Relaxed structures: Ge3SeTe2

In Ge3SeTe2, every Ge atom was replaced by Cd, Sn or Pb. Each began in the structure of Ge3SeTe2, and the atoms and the lattice relaxed within its symmetry.

Ge3SeTe2 (P-3m1), unstable to distortion according to a learned potential, relaxed in LDA (VASP):
{"group": "P-3m1", "cell": {"a": 4.073, "c": 9.943}, "sites": [["Ge", "1a", 0, 0, 0], ["Ge", "2d", "1/3", "2/3", 0.6516], ["Se", "1b", 0, 0, 0.5], ["Te", "2d", "1/3", "2/3", 0.1742]]}

Cd3SeTe2 (P-3m1), unstable to distortion according to a learned potential, relaxed in PBEsol (GPAW):
{"group": "P-3m1", "cell": {"a": 4.125, "c": 10.273}, "sites": [["Cd", "1a", 0, 0, 0], ["Cd", "2d", "1/3", "2/3", 0.652], ["Se", "1b", 0, 0, 0.5], ["Te", "2d", "1/3", "2/3", 0.1728]]}

Pb3SeTe2 (P-3m1), relaxed in LDA (VASP):
{"group": "P-3m1", "cell": {"a": 4.438, "c": 10.852}, "sites": [["Pb", "1a", 0, 0, 0], ["Pb", "2d", "1/3", "2/3", 0.6517], ["Se", "1b", 0, 0, 0.5], ["Te", "2d", "1/3", "2/3", 0.1738]]}

Sn3SeTe2 (P-3m1), held on the lattice of Ge3SeTe2, relaxed in LDA (SIESTA):
{"group": "P-3m1", "cell": {"a": 4.118, "c": 10.043}, "sites": [["Se", "1b", 0, 0, 0.5], ["Sn", "1a", 0, 0, 0], ["Sn", "2d", "1/3", "2/3", 0.6513], ["Te", "2d", "1/3", "2/3", 0.1747]]}
